Relaxed structures: Hf4CN3

Films of Hf4CN3 with (10-10) faces were cut to different thicknesses. Each has the bulk's composition, and bare surfaces. The in-plane lattice was held at the bulk's, and all atoms relaxed.

The (10-10) surface of Hf4CN3 (P-3m1), 5.5 Å film, relaxed in r2SCAN:
16
Lattice="3.1668 0 0 0 10.9202 0 0 0 17.5468" pbc="T T F"
Hf 0 1.381 6.688
Hf 0 6.832 6.804
C 1.583 0.028 7.325
N 1.583 2.74 7.372
N 1.583 5.484 7.386
N 1.583 8.157 7.421
Hf 0 4.071 8.166
Hf 0 9.607 8.169
Hf 1.583 1.314 9.377
Hf 1.583 6.85 9.38
N 0 2.763 10.126
N 0 5.437 10.161
N 0 8.18 10.175
C 0 10.892 10.222
Hf 1.583 4.088 10.742
Hf 1.583 9.539 10.858

The (10-10) surface of Hf4CN3 (P-3m1), 5.5 Å film, relaxed in PBEsol:
16
Lattice="3.1501 0 0 0 10.841 0 0 0 17.5468" pbc="T T F"
Hf 0 1.369 6.692
Hf 0 6.784 6.809
C 1.575 0.024 7.338
N 1.575 2.72 7.369
N 1.575 5.441 7.398
N 1.575 8.103 7.428
Hf 0 4.039 8.162
Hf 0 9.528 8.184
Hf 1.575 1.313 9.363
Hf 1.575 6.803 9.385
N 0 2.738 10.119
N 0 5.4 10.149
N 0 8.121 10.178
C 0 10.817 10.209
Hf 1.575 4.057 10.737
Hf 1.575 9.472 10.855

The (10-10) surface of Hf4CN3 (P-3m1), 8.2 Å film, relaxed in r2SCAN:
24
Lattice="3.1668 0 0 0 10.9202 0 0 0 20.2749" pbc="T T F"
Hf 0 1.397 6.647
Hf 0 6.844 6.778
C 1.583 0.036 7.271
N 1.583 2.777 7.375
N 1.583 5.481 7.399
N 1.583 8.174 7.413
Hf 0 4.07 8.194
Hf 0 9.646 8.172
Hf 1.583 1.35 9.253
Hf 1.583 6.84 9.288
C 0 0 10.137
N 0 2.776 10.088
N 0 5.46 10.137
N 0 8.145 10.187
Hf 1.583 4.08 10.987
Hf 1.583 9.57 11.022
Hf 0 1.274 12.103
Hf 0 6.851 12.081
N 1.583 2.746 12.862
N 1.583 5.44 12.876
N 1.583 8.143 12.9
C 1.583 10.884 13.004
Hf 0 4.076 13.497
Hf 0 9.523 13.628

The (10-10) surface of Hf4CN3 (P-3m1), 8.2 Å film, relaxed in PBEsol:
24
Lattice="3.1501 0 0 0 10.841 0 0 0 20.2749" pbc="T T F"
Hf 0 1.381 6.665
Hf 0 6.787 6.782
C 1.575 0.027 7.298
N 1.575 2.747 7.392
N 1.575 5.435 7.411
N 1.575 8.114 7.415
Hf 0 4.041 8.216
Hf 0 9.552 8.2
Hf 1.575 1.338 9.263
Hf 1.575 6.792 9.293
C 0 0 10.137
N 0 2.748 10.098
N 0 5.421 10.137
N 0 8.093 10.177
Hf 1.575 4.049 10.982
Hf 1.575 9.503 11.012
Hf 0 1.289 12.075
Hf 0 6.8 12.059
N 1.575 2.727 12.86
N 1.575 5.406 12.864
N 1.575 8.094 12.883
C 1.575 10.814 12.977
Hf 0 4.054 13.493
Hf 0 9.46 13.609

The (10-10) surface of Hf4CN3 (P-3m1), 13.6 Å film, relaxed in r2SCAN:
40
Lattice="3.1668 0 0 0 10.9202 0 0 0 25.731" pbc="T T F"
Hf 0 1.439 6.633
Hf 0 6.855 6.769
C 1.583 0.063 7.228
N 1.583 2.813 7.375
N 1.583 5.494 7.395
N 1.583 8.188 7.395
Hf 0 9.673 8.126
Hf 0 4.096 8.209
Hf 1.583 1.373 9.206
Hf 1.583 6.849 9.272
N 0 2.795 10.121
N 0 5.451 10.145
C 0 10.907 10.081
N 0 8.166 10.174
Hf 1.583 4.103 11.03
Hf 1.583 9.598 11.008
Hf 0 1.329 11.935
Hf 0 6.832 11.972
C 1.583 0 12.865
N 1.583 2.768 12.854
N 1.583 5.46 12.865
N 1.583 8.152 12.877
Hf 0 4.089 13.759
Hf 0 9.591 13.796
Hf 1.583 1.322 14.723
Hf 1.583 6.818 14.701
C 0 0.013 15.65
N 0 2.755 15.557
N 0 5.469 15.586
N 0 8.126 15.61
Hf 1.583 4.071 16.459
Hf 1.583 9.547 16.525
Hf 0 6.825 17.522
Hf 0 1.247 17.605
N 1.583 2.733 18.336
N 1.583 5.426 18.336
N 1.583 8.108 18.356
C 1.583 10.858 18.503
Hf 0 4.065 18.962
Hf 0 9.481 19.098

The (10-10) surface of Hf4CN3 (P-3m1), 13.6 Å film, relaxed in PBEsol:
40
Lattice="3.1501 0 0 0 10.841 0 0 0 25.731" pbc="T T F"
Hf 0 1.415 6.666
Hf 0 6.795 6.787
C 1.575 0.049 7.276
N 1.575 2.777 7.402
N 1.575 5.444 7.418
N 1.575 8.123 7.413
Hf 0 4.061 8.24
Hf 0 9.574 8.178
Hf 1.575 1.357 9.234
Hf 1.575 6.796 9.289
N 0 2.767 10.134
C 0 10.829 10.103
N 0 5.413 10.158
N 0 8.108 10.174
Hf 1.575 4.068 11.039
Hf 1.575 9.521 11.023
Hf 0 1.324 11.944
Hf 0 6.784 11.975
C 1.575 0 12.865
N 1.575 2.744 12.855
N 1.575 5.421 12.865
N 1.575 8.097 12.876
Hf 0 4.057 13.756
Hf 0 9.517 13.787
Hf 1.575 1.32 14.708
Hf 1.575 6.773 14.692
C 0 0.012 15.628
N 0 2.733 15.556
N 0 5.428 15.573
N 0 8.074 15.597
Hf 1.575 4.045 16.442
Hf 1.575 9.484 16.497
Hf 0 6.78 17.491
Hf 0 1.267 17.553
N 1.575 2.718 18.318
N 1.575 5.397 18.313
N 1.575 8.064 18.329
C 1.575 10.792 18.455
Hf 0 4.046 18.944
Hf 0 9.426 19.065
